Relaxed structures: CdTe

One point defect at a time was put into CdTe: Te vacancy; Cd interstitial. The perfect cell has 36 atoms. Its lattice was held, and the atoms relaxed.

A neutral Te vacancy in CdTe (P3m1), 36-atom cell, relaxed in PBEsol (VASP):
{"group": "R3m", "cell": {"a": 13.756, "c": 22.558}, "sites": [["Cd", "3a", 0, 0, 0.0563], ["Cd", "3a", 0, 0, 0.3928], ["Cd", "3a", 0, 0, 0.6586], ["Cd", "9b", 0.2171, 0.1086, 0.8805], ["Cd", "9b", 0.2202, 0.4404, 0.2293], ["Cd", "9b", 0.2218, 0.1109, 0.2239], ["Cd", "18c", 0.0052, 0.3348, 0.3935], ["Te", "3a", 0, 0, 0.268], ["Te", "3a", 0, 0, 0.9306], ["Te", "9b", 0.201, 0.1005, 0.7551], ["Te", "9b", 0.221, 0.1105, 0.4368], ["Te", "9b", 0.2221, 0.1111, 0.0992], ["Te", "18c", 0.0065, 0.3374, 0.5998]]}

A neutral Cd interstitial in CdTe (P3m1), 36-atom cell, relaxed in PBEsol (VASP):
{"group": "R3m", "cell": {"a": 13.756, "c": 22.558}, "sites": [["Cd", "3a", 0, 0, 0.441], ["Cd", "9b", 0.1074, 0.2148, 0.9951], ["Cd", "9b", 0.1085, 0.5542, 0.3347], ["Cd", "9b", 0.1098, 0.2196, 0.3346], ["Cd", "9b", 0.2202, 0.1101, 0.1666], ["Cd", "9b", 0.2213, 0.4427, 0.1685], ["Cd", "9b", 0.2219, 0.1109, 0.8309], ["Te", "9b", 0.1067, 0.5534, 0.2103], ["Te", "9b", 0.1105, 0.2211, 0.2097], ["Te", "9b", 0.111, 0.222, 0.8714], ["Te", "9b", 0.2171, 0.4342, 0.0404], ["Te", "9b", 0.2201, 0.1101, 0.0422], ["Te", "9b", 0.2218, 0.4435, 0.3735]]}
